Relaxed structures: USeTe

Films of USeTe with (110) faces were cut to different thicknesses. Each has the bulk's composition, and bare surfaces. Indices refer to the conventional cell of the ordered crystal (Pnma). The in-plane lattice was held at the bulk's, and all atoms relaxed.

USeTe (Pnma), spin-polarized, relaxed in PBEsol:
{"group": "Pnma", "cell": {"a": 7.717, "b": 4.163, "c": 9.148}, "sites": [["Se", "4c", 0.1473, 0.25, 0.0722], ["Te", "4c", 0.0288, 0.25, 0.6585], ["U", "4c", 0.218, 0.75, 0.8694]]}

USeTe (Pnma), spin-polarized, relaxed in r2SCAN:
{"group": "Pnma", "cell": {"a": 7.921, "b": 4.387, "c": 9.23}, "sites": [["Se", "4c", 0.1447, 0.25, 0.0673], ["Te", "4c", 0.0303, 0.25, 0.6617], ["U", "4c", 0.2217, 0.75, 0.8721]]}

The (110) surface of USeTe (Pnma), 3.7 Å film, spin-polarized, relaxed in PBEsol:
12
Lattice="8.7686 0 0 0 9.1478 0 0 0 16.452" pbc="T T F"
Te 5.581 7.962 6.287
Se 3.837 3.351 6.676
Te 1.972 6.434 8.007
Se 1.764 0.661 8.109
U 4.51 1.026 8.239
U 1.42 3.435 8.183
U 4.815 5.6 8.213
Se 7.561 5.235 8.343
U 7.905 8.008 8.269
Te 7.353 1.86 8.445
Se 5.488 7.925 9.776
Te 3.744 3.389 10.165

The (110) surface of USeTe (Pnma), 3.7 Å film, spin-polarized, relaxed in r2SCAN:
12
Lattice="9.0538 0 0 0 9.2299 0 0 0 16.452" pbc="T T F"
Te 5.742 8.114 6.24
Se 4.015 3.431 6.629
Te 1.854 6.391 7.922
Se 2.08 0.639 8.131
U 1.57 3.347 8.17
U 4.829 5.767 8.198
U 4.799 1.152 8.254
Se 7.548 5.254 8.321
U 8.058 7.962 8.282
Te 7.774 1.776 8.53
Se 5.613 8.046 9.823
Te 3.887 3.499 10.212

The (110) surface of USeTe (Pnma), 5.5 Å film, spin-polarized, relaxed in PBEsol:
18
Lattice="8.7686 0 0 0 9.1478 0 0 0 18.2838" pbc="T T F"
Te 5.535 7.753 6.81
Se 4.684 3.404 6.95
Se 7.749 5.079 7.54
Se 1.987 0.507 7.637
Te 7.622 1.616 7.841
Te 2.289 5.967 7.834
U 8.394 7.764 7.836
U 4.542 1.096 8.374
U 5.258 5.301 8.794
U 0.671 3.847 9.489
U 1.387 8.052 9.91
U 6.304 1.384 10.448
Te 3.64 3.18 10.449
Te 7.075 7.531 10.442
Se 3.942 8.641 10.647
Se 6.949 4.068 10.744
Se 1.245 5.744 11.334
Te 0.393 1.394 11.474

The (110) surface of USeTe (Pnma), 7.3 Å film, spin-polarized, relaxed in PBEsol:
24
Lattice="8.7686 0 0 0 9.1478 0 0 0 20.1156" pbc="T T F"
Te 5.577 7.816 6.341
Se 4.687 3.724 6.708
Se 7.773 5.109 7.451
U 8.431 7.807 7.49
U 4.348 1.2 7.613
Se 1.619 0.701 8.225
Te 7.211 1.488 8.307
Te 2.153 6.14 8.333
U 5.243 5.686 8.697
U 0.505 3.609 9.417
Se 4.572 8.522 9.641
Te 3.686 3.084 9.861
Te 7.615 7.658 10.255
Se 6.729 3.948 10.475
U 2.028 8.183 10.698
U 6.059 1.112 11.419
Te 0.38 1.566 11.783
Te 4.09 6.062 11.808
Se 0.914 5.275 11.891
U 6.953 5.774 12.502
U 2.87 3.233 12.626
Se 3.528 0.535 12.665
Se 6.614 8.297 13.408
Te 5.725 3.242 13.774
